Relaxed structures: LiAg

One point defect at a time was put into LiAg: Li vacancy (site 1 of 2); Ag vacancy (site 1 of 2); Ag vacancy (site 2 of 2). The perfect cell has 36 atoms. Its lattice was held, and the atoms relaxed.

LiAg (P3m1), relaxed in PBE:
{"group": "P3m1", "cell": {"a": 2.932, "c": 9.443}, "sites": [["Ag", "1a", 0, 0, 0.0048], ["Ag", "1b", "1/3", "2/3", 0.7455], ["Li", "1a", 0, 0, 0.5135], ["Li", "1c", "2/3", "1/3", 0.2362]]}

A neutral Li vacancy (site 1 of 2) in LiAg (P3m1), 36-atom cell, relaxed in PBE:
{"group": "R3m", "cell": {"a": 8.796, "c": 28.329}, "sites": [["Ag", "3a", 0, 0, 0.3315], ["Ag", "3a", 0, 0, 0.6657], ["Ag", "3a", 0, 0, 0.9977], ["Ag", "9b", 0.2205, 0.1102, 0.7513], ["Ag", "9b", 0.2221, 0.1111, 0.0842], ["Ag", "9b", 0.2222, 0.4443, 0.0853], ["Ag", "18c", 0.0001, 0.3329, 0.3317], ["Li", "3a", 0, 0, 0.1616], ["Li", "3a", 0, 0, 0.4961], ["Li", "9b", 0.1092, 0.5546, 0.5886], ["Li", "9b", 0.1099, 0.2198, 0.5892], ["Li", "9b", 0.1105, 0.5553, 0.9208], ["Li", "18c", 0.0005, 0.3268, 0.8283]]}

A neutral Ag vacancy (site 1 of 2) in LiAg (P3m1), 36-atom cell, relaxed in PBE:
{"group": "R3m", "cell": {"a": 8.796, "c": 28.329}, "sites": [["Ag", "3a", 0, 0, 0.3321], ["Ag", "3a", 0, 0, 0.6644], ["Ag", "9b", 0.2194, 0.1097, 0.0839], ["Ag", "9b", 0.2214, 0.1107, 0.7515], ["Ag", "9b", 0.2218, 0.4436, 0.0846], ["Ag", "18c", 0.0031, 0.3359, 0.6653], ["Li", "3a", 0, 0, 0.1618], ["Li", "3a", 0, 0, 0.4947], ["Li", "3a", 0, 0, 0.8304], ["Li", "9b", 0.1107, 0.5553, 0.922], ["Li", "9b", 0.1109, 0.5555, 0.2535], ["Li", "9b", 0.111, 0.222, 0.9231], ["Li", "18c", 0.0008, 0.3339, 0.8284]]}

A neutral Ag vacancy (site 2 of 2) in LiAg (P3m1), 36-atom cell, relaxed in PBE:
{"group": "R3m", "cell": {"a": 8.796, "c": 28.329}, "sites": [["Ag", "3a", 0, 0, 0.3076], ["Ag", "3a", 0, 0, 0.9734], ["Ag", "9b", 0.1099, 0.2199, 0.5553], ["Ag", "9b", 0.1108, 0.5554, 0.5539], ["Ag", "9b", 0.1111, 0.2222, 0.2206], ["Ag", "18c", 0.0031, 0.3357, 0.3069], ["Li", "9b", 0.1096, 0.5548, 0.7169], ["Li", "9b", 0.1106, 0.2213, 0.7159], ["Li", "9b", 0.1109, 0.2218, 0.3855], ["Li", "9b", 0.2215, 0.1108, 0.4778], ["Li", "9b", 0.2216, 0.1108, 0.1429], ["Li", "9b", 0.2222, 0.1111, 0.8102]]}
